Co4PdRu3 (P-6m2)

This crystal was derived from CoNi (P-6m2; itself made from Co by substitution) by replacing 25% of the Ni by Pd in an ordered pattern, then replacing Ni by Ru.

PBEsol: plane-wave DFT (VASP), gave the structure
MACE-MPA-0: machine-learned potential, relaxed for itself
rSCAN: meta-GGA DFT (VASP), at the PBEsol geometry
OFR2: meta-GGA DFT (VASP), relaxed for itself

Computing times, on virtual CPUs of a shared AMD EPYC server
Method | k-points | One run
PBEsol (VASP) | 9×9×9 | not given
rSCAN (VASP) | 9×9×9 | not given
OFR2 (VASP) | 9×9×9 | not given
MACE-MPA-0 | n/a | under 1 s on 1 CPU
PBEsol+DMFT (w2dynamics) | 12×12×12 | 12 min on 16 CPUs
One run is the wall time to compute the 8-atom cell from scratch, at fixed geometry with those k-points, plus any analysis of its bands, orbitals and charges, which differs between methods. DMFT's k-points and times are for primitive cells, which can have fewer atoms, and one run covers its bands and all the iterations of its loop.

OFR2 is an orbital-free form of r2SCAN, made for metals, which takes the density's Laplacian in place of the kinetic energy density. The density of states is a broadened average over interpolated bands, and can be 20% or more from the value at the Fermi level itself. Bulk Co4PdRu3 was computed with parallel spins. At its relaxed geometry under PBEsol, the lower of two antiparallel starts ends about 20 meV per magnetic atom lower, so the moment, gap and stability given are not the ground state's.

The crystal is hexagonal (P-6m2). Its primitive cell in POSCAR format:
Co4PdRu3
1.0
0 0 4.0909
5.2324 0 0
-2.6162 4.5314 0
Co Pd Ru
4 1 3
Direct
0.5 0.171 0.342
0.5 0.171 0.829
0.5 0.6667 0.3333
0.5 0.658 0.829
0 0 0
0 0.0004 0.5002
0 0.4998 0.9996
0 0.4998 0.5002

At 0 K, MACE-MPA-0 finds no imaginary vibration in a supercell of 64 atoms. In PBEsol it is unstable against its elements.

Formation energy (eV/atom): PBEsol gives 0.185, MACE-MPA-0 gives 0.186, OFR2 gives 0.192
Spin moment per atom (μB): PBEsol gives 0.75, rSCAN gives 0.98, OFR2 gives 0.85
Volume per atom (Å³): PBEsol gives 12.12, MACE-MPA-0 gives 12.65, OFR2 gives 12.22
Bulk modulus (GPa): MACE-MPA-0 gives 211
Density of states at E_F (states/eV per atom): PBEsol gives 1.22, rSCAN gives 0.89, OFR2 gives 0.99

It has no band gap in PBEsol, and the states at the Fermi level are mainly Co d and Ru d. Dynamical mean-field theory (PBEsol+DMFT in w2dynamics; U = 7.3 eV and J = 0.88 eV on Co d; U = 5.1 eV and J = 0.7 eV on Pd d; U = 4.7 eV and J = 0.62 eV on Ru d) describes the paramagnet at 600 K. Such results depend on U and J. The paramagnet is a Fermi liquid. It has a mass enhancement of 1.9 and unscreened d moments of up to 0.8 μB.